Relaxed structures: Sr2AuBiO6

One point defect at a time was put into Sr2AuBiO6: Au vacancy; Bi interstitial. The perfect cell has 50 atoms. Its lattice was held, and the atoms relaxed.

Sr2AuBiO6 (C2/m), relaxed in HSE06:
{"group": "C2/m", "cell": {"a": 11.386, "b": 5.563, "c": 5.183, "beta": 113.38}, "sites": [["Au", "2d", 0, 0.5, 0.5], ["Bi", "2a", 0, 0, 0], ["O", "4i", 0.183, 0, 0.2808], ["O", "8j", 0.0766, 0.2606, 0.8027], ["Sr", "4i", 0.2416, 0.5, 0.2095]]}

Sr2AuBiO6 (C2/m), relaxed in r2SCAN+D3(BJ)-ATM:
{"group": "C2/m", "cell": {"a": 11.311, "b": 5.574, "c": 5.137, "beta": 112.14}, "sites": [["Au", "2d", 0, 0.5, 0.5], ["Bi", "2a", 0, 0, 0], ["O", "4i", 0.1849, 0, 0.2775], ["O", "8j", 0.0789, 0.2606, 0.8016], ["Sr", "4i", 0.2385, 0.5, 0.2104]]}

A neutral Au vacancy in Sr2AuBiO6 (C2/m), 50-atom cell, spin-polarized, relaxed in HSE06:
{"group": "P-1", "cell": {"a": 9.509, "b": 10.038, "c": 10.102, "alpha": 108.52, "beta": 102.57, "gamma": 115.28}, "sites": [["Au", "2i", 0.1008, 0.2994, 0.4001], ["Au", "2i", 0.2976, 0.8982, 0.1989], ["Bi", "1a", 0, 0, 0], ["Bi", "2i", 0.1905, 0.5983, 0.7982], ["Bi", "2i", 0.4011, 0.1989, 0.5968], ["O", "2i", 0.0255, 0.9146, 0.7884], ["O", "2i", 0.0323, 0.3744, 0.7773], ["O", "2i", 0.0407, 0.4183, 0.299], ["O", "2i", 0.1642, 0.1798, 0.4978], ["O", "2i", 0.165, 0.683, 0.0095], ["O", "2i", 0.1651, 0.2206, 0.0187], ["O", "2i", 0.2225, 0.5142, 0.5889], ["O", "2i", 0.2354, 0.0186, 0.1014], ["O", "2i", 0.2363, 0.9769, 0.5812], ["O", "2i", 0.3628, 0.7802, 0.2989], ["O", "2i", 0.3652, 0.8209, 0.8222], ["O", "2i", 0.3735, 0.2731, 0.8034], ["O", "2i", 0.4285, 0.1135, 0.3874], ["O", "2i", 0.4307, 0.6332, 0.9032], ["O", "2i", 0.4374, 0.579, 0.3854], ["Sr", "2i", 0.0521, 0.131, 0.6956], ["Sr", "2i", 0.1627, 0.4729, 0.1013], ["Sr", "2i", 0.2464, 0.7267, 0.4904], ["Sr", "2i", 0.3521, 0.0721, 0.9057], ["Sr", "2i", 0.4504, 0.3309, 0.2936]]}

A neutral Au vacancy in Sr2AuBiO6 (C2/m), 50-atom cell, spin-polarized, relaxed in PBEsol:
{"group": "P-1", "cell": {"a": 9.412, "b": 10.035, "c": 10.101, "alpha": 109.17, "beta": 102.25, "gamma": 114.51}, "sites": [["Au", "2i", 0.1002, 0.2987, 0.3996], ["Au", "2i", 0.2982, 0.9001, 0.1997], ["Bi", "1a", 0, 0, 0], ["Bi", "2i", 0.1936, 0.6004, 0.8002], ["Bi", "2i", 0.4011, 0.1996, 0.598], ["O", "2i", 0.0269, 0.3754, 0.7789], ["O", "2i", 0.0304, 0.9171, 0.7873], ["O", "2i", 0.0448, 0.4184, 0.297], ["O", "2i", 0.1589, 0.1781, 0.4983], ["O", "2i", 0.161, 0.6836, 0.0117], ["O", "2i", 0.1684, 0.2216, 0.0168], ["O", "2i", 0.2264, 0.5143, 0.587], ["O", "2i", 0.2296, 0.9724, 0.5759], ["O", "2i", 0.241, 0.0221, 0.1012], ["O", "2i", 0.359, 0.7802, 0.2999], ["O", "2i", 0.3615, 0.8237, 0.8134], ["O", "2i", 0.3685, 0.2731, 0.8024], ["O", "2i", 0.4315, 0.5778, 0.3858], ["O", "2i", 0.432, 0.6337, 0.9016], ["O", "2i", 0.433, 0.117, 0.3863], ["Sr", "2i", 0.0485, 0.1319, 0.696], ["Sr", "2i", 0.1649, 0.4748, 0.1013], ["Sr", "2i", 0.2437, 0.7242, 0.4911], ["Sr", "2i", 0.3558, 0.078, 0.9055], ["Sr", "2i", 0.4492, 0.3319, 0.2934]]}

A neutral Au vacancy in Sr2AuBiO6 (C2/m), 50-atom cell, spin-polarized, relaxed in r2SCAN:
{"group": "P-1", "cell": {"a": 9.43, "b": 10.091, "c": 10.127, "alpha": 109.11, "beta": 102.1, "gamma": 114.69}, "sites": [["Au", "2i", 0.1007, 0.2995, 0.3998], ["Au", "2i", 0.2974, 0.898, 0.1992], ["Bi", "1a", 0, 0, 0], ["Bi", "2i", 0.1915, 0.598, 0.7991], ["Bi", "2i", 0.4018, 0.2001, 0.5972], ["O", "2i", 0.0285, 0.9153, 0.7881], ["O", "2i", 0.029, 0.3739, 0.777], ["O", "2i", 0.0431, 0.4189, 0.2978], ["O", "2i", 0.1616, 0.1788, 0.498], ["O", "2i", 0.1617, 0.682, 0.0104], ["O", "2i", 0.1676, 0.2199, 0.0172], ["O", "2i", 0.2246, 0.5154, 0.588], ["O", "2i", 0.2351, 0.9788, 0.5843], ["O", "2i", 0.238, 0.0196, 0.1013], ["O", "2i", 0.36, 0.7792, 0.2998], ["O", "2i", 0.3669, 0.8215, 0.8216], ["O", "2i", 0.3726, 0.2738, 0.8042], ["O", "2i", 0.4312, 0.6314, 0.9024], ["O", "2i", 0.4316, 0.1144, 0.3869], ["O", "2i", 0.4344, 0.5786, 0.3865], ["Sr", "2i", 0.0499, 0.1298, 0.6968], ["Sr", "2i", 0.1664, 0.4741, 0.1008], ["Sr", "2i", 0.2423, 0.7252, 0.4909], ["Sr", "2i", 0.3569, 0.0756, 0.9063], ["Sr", "2i", 0.4483, 0.3298, 0.2939]]}

A neutral Au vacancy in Sr2AuBiO6 (C2/m), 50-atom cell, spin-polarized, relaxed in r2SCAN+D3(BJ)-ATM:
{"group": "P-1", "cell": {"a": 9.383, "b": 10.074, "c": 10.094, "alpha": 109.17, "beta": 101.96, "gamma": 114.7}, "sites": [["Au", "2i", 0.1007, 0.2998, 0.3999], ["Au", "2i", 0.2972, 0.8979, 0.1993], ["Bi", "1a", 0, 0, 0], ["Bi", "2i", 0.1916, 0.5977, 0.7994], ["Bi", "2i", 0.402, 0.2009, 0.5977], ["O", "2i", 0.0281, 0.3731, 0.7766], ["O", "2i", 0.0291, 0.915, 0.7881], ["O", "2i", 0.0435, 0.4191, 0.2974], ["O", "2i", 0.1607, 0.6817, 0.0105], ["O", "2i", 0.1611, 0.1788, 0.4982], ["O", "2i", 0.1683, 0.2198, 0.0166], ["O", "2i", 0.2249, 0.5159, 0.5881], ["O", "2i", 0.2357, 0.9801, 0.5866], ["O", "2i", 0.2383, 0.0196, 0.1013], ["O", "2i", 0.3595, 0.7789, 0.3], ["O", "2i", 0.3685, 0.8217, 0.8231], ["O", "2i", 0.374, 0.2768, 0.8058], ["O", "2i", 0.431, 0.629, 0.9026], ["O", "2i", 0.432, 0.1144, 0.387], ["O", "2i", 0.4337, 0.5781, 0.3869], ["Sr", "2i", 0.05, 0.1296, 0.6975], ["Sr", "2i", 0.168, 0.4743, 0.1004], ["Sr", "2i", 0.2413, 0.7254, 0.4911], ["Sr", "2i", 0.3585, 0.0766, 0.9065], ["Sr", "2i", 0.4478, 0.3295, 0.2939]]}

A neutral Bi interstitial in Sr2AuBiO6 (C2/m), 50-atom cell, spin-polarized, relaxed in HSE06:
51
Lattice="-7.729 -2.7815 4.791 1.6209 -2.7815 9.5081 -5.6929 8.3445 0.0246" pbc="T T T"
Bi -0.077 0.009 0.116
O -1.377 1.487 0.917
O -4.147 2.572 1.48
Au -6.706 5.545 2.405
O -3.581 -0.02 3.412
O -6.401 1.309 3.783
Sr -4.339 2.735 3.826
O -6.348 4.206 3.784
Sr -10.131 5.848 3.809
O -6.598 -1.31 3.865
O -6.577 6.81 3.898
Bi -2.088 0.009 4.758
Bi -7.716 2.803 4.75
O -9.196 4.307 5.62
O -3.394 -1.379 5.692
O -9.08 1.339 5.736
O -3.394 1.373 5.736
Sr -5.577 -0.041 5.794
Sr -5.507 5.524 5.822
Sr -11.108 2.728 5.898
O -0.5 -0.089 5.993
O -3.011 4.085 5.959
O -6.097 2.84 6.198
O -6.347 -2.461 6.276
Au -3.181 -2.74 7.066
Au -8.838 0.005 7.154
Bi -3.889 2.535 7.434
O -5.384 0.207 8.177
O -5.62 5.482 8.239
O -11.395 2.678 8.318
Sr -0.587 -0.004 8.412
O -8.533 -1.389 8.535
O -2.731 -1.432 8.484
O -8.71 4.283 8.532
Sr -6.488 -3.036 8.556
O -8.553 1.344 8.612
O -2.65 1.34 8.719
Sr -6.659 2.97 8.692
Bi -3.923 -0.072 9.572
Bi -9.82 2.811 9.571
Sr -7.083 -0.18 10.104
O -5.171 -1.628 10.3
O -5.196 1.489 10.41
O -5.463 -4.22 10.539
Sr -1.838 -2.704 10.519
O -5.455 4.168 10.579
O -8.26 3.087 10.824
Au -9.098 0.576 11.819
Au -5.092 -2.825 11.889
O -7.5 -0.334 12.58
O -10.645 1.332 13.698

A neutral Bi interstitial in Sr2AuBiO6 (C2/m), 50-atom cell, spin-polarized, relaxed in PBEsol:
51
Lattice="-7.6673 -2.7837 4.6963 1.7123 -2.7837 9.4875 -5.6823 8.3512 -0.0316" pbc="T T T"
Bi -0.08 0.005 0.128
O -1.412 1.498 0.883
O -4.079 2.573 1.441
Au -6.672 5.545 2.346
O -3.578 -0.026 3.371
O -6.324 1.322 3.691
O -6.255 4.199 3.707
Sr -10.072 5.84 3.694
O -6.523 -1.296 3.792
Sr -4.264 2.74 3.781
O -6.487 6.788 3.855
Bi -2.03 0.008 4.711
Bi -7.66 2.812 4.662
O -9.157 4.304 5.517
O -3.366 -1.384 5.634
O -9.047 1.344 5.61
Sr -5.518 -0.029 5.708
O -3.369 1.371 5.668
Sr -11.06 2.725 5.774
Sr -5.442 5.49 5.766
O -0.381 -0.047 5.936
O -2.972 4.062 5.901
O -5.997 2.846 6.114
O -6.226 -2.449 6.181
Au -3.107 -2.74 7.01
Au -8.755 0.007 7.023
Bi -3.849 2.498 7.394
O -5.273 0.29 8.073
O -11.34 2.677 8.188
O -5.571 5.461 8.172
Sr -0.477 0.005 8.348
O -8.384 -1.402 8.373
O -2.591 -1.42 8.4
O -8.581 4.318 8.442
Sr -6.37 -3.069 8.455
O -8.412 1.337 8.479
Sr -6.562 2.985 8.619
O -2.51 1.349 8.661
Bi -9.714 2.806 9.44
Bi -3.807 -0.067 9.512
Sr -6.986 -0.193 9.974
O -5.08 -1.654 10.171
O -5.115 1.514 10.309
O -5.397 -4.233 10.466
Sr -1.757 -2.7 10.464
O -5.392 4.175 10.524
O -8.117 3.089 10.706
Au -8.994 0.575 11.689
Au -4.968 -2.825 11.787
O -7.377 -0.314 12.444
O -10.463 1.321 13.54

A neutral Bi interstitial in Sr2AuBiO6 (C2/m), 50-atom cell, spin-polarized, relaxed in r2SCAN:
51
Lattice="-7.6689 -2.7939 4.7239 1.713 -2.7939 9.5438 -5.6836 8.3817 -0.032" pbc="T T T"
Bi -0.083 0.004 0.127
O -1.396 1.498 0.9
O -4.096 2.612 1.431
Au -6.678 5.565 2.352
O -3.563 -0.014 3.396
O -6.335 1.327 3.715
O -6.274 4.215 3.723
Sr -10.07 5.866 3.725
O -6.545 -1.304 3.819
Sr -4.256 2.751 3.794
O -6.506 6.824 3.86
Bi -2.031 0.009 4.74
Bi -7.659 2.821 4.687
O -9.145 4.321 5.549
O -3.35 -1.382 5.672
Sr -5.528 -0.025 5.747
O -9.029 1.351 5.651
O -3.344 1.382 5.71
Sr -11.071 2.728 5.805
Sr -5.461 5.523 5.793
O -2.968 4.091 5.943
O -0.402 -0.051 5.972
O -6.018 2.85 6.144
O -6.245 -2.476 6.208
Au -3.106 -2.748 7.051
Au -8.756 0.006 7.072
Bi -3.82 2.529 7.421
O -5.284 0.222 8.133
O -11.322 2.684 8.241
O -5.556 5.494 8.223
O -8.405 -1.412 8.429
Sr -0.464 -0.002 8.406
Sr -6.354 -3.069 8.502
O -2.6 -1.424 8.454
O -8.436 1.342 8.544
O -8.606 4.323 8.482
O -2.528 1.352 8.692
Sr -6.562 2.987 8.669
Bi -9.719 2.819 9.501
Bi -3.808 -0.065 9.553
Sr -6.983 -0.218 10.034
O -5.045 -1.659 10.244
O -5.109 1.505 10.371
O -5.386 -4.25 10.529
Sr -1.767 -2.709 10.523
O -5.381 4.192 10.577
O -8.141 3.11 10.769
Au -8.972 0.588 11.756
Au -4.965 -2.838 11.862
O -7.363 -0.318 12.528
O -10.481 1.332 13.618

A neutral Bi interstitial in Sr2AuBiO6 (C2/m), 50-atom cell, spin-polarized, relaxed in r2SCAN+D3(BJ)-ATM:
51
Lattice="-7.6244 -2.7869 4.7047 1.7173 -2.7869 9.5277 -5.6554 8.3607 -0.0395" pbc="T T T"
Bi -0.085 0.002 0.129
O -1.393 1.495 0.895
O -4.066 2.619 1.422
Au -6.645 5.55 2.339
O -3.548 -0.009 3.388
O -6.293 1.327 3.698
O -6.233 4.201 3.705
Sr -10.014 5.852 3.709
O -6.512 -1.298 3.807
Sr -4.22 2.746 3.782
O -6.467 6.804 3.846
Bi -2.013 0.011 4.726
Bi -7.616 2.815 4.667
O -9.099 4.309 5.528
O -8.979 1.349 5.627
O -3.327 -1.376 5.659
Sr -5.497 -0.02 5.728
O -3.316 1.383 5.695
Sr -11.018 2.717 5.783
Sr -5.435 5.505 5.777
O -2.954 4.081 5.936
O -0.381 -0.044 5.954
O -5.982 2.84 6.125
O -6.198 -2.474 6.184
Au -3.081 -2.739 7.034
Au -8.705 0.006 7.044
Bi -3.799 2.526 7.402
O -5.248 0.217 8.108
O -11.262 2.674 8.214
O -5.523 5.474 8.201
O -8.345 -1.416 8.389
O -2.565 -1.416 8.43
Sr -0.439 -0.003 8.384
Sr -6.299 -3.065 8.474
O -8.384 1.334 8.521
O -8.557 4.315 8.459
Sr -6.521 2.98 8.65
O -2.495 1.352 8.664
Bi -3.771 -0.06 9.526
Bi -9.662 2.81 9.474
Sr -6.936 -0.229 9.999
O -4.993 -1.661 10.212
O -5.074 1.502 10.341
O -5.353 -4.242 10.508
Sr -1.757 -2.699 10.502
O -5.35 4.185 10.556
O -8.088 3.105 10.742
Au -8.905 0.589 11.725
Au -4.923 -2.83 11.834
O -7.296 -0.321 12.487
O -10.409 1.326 13.577
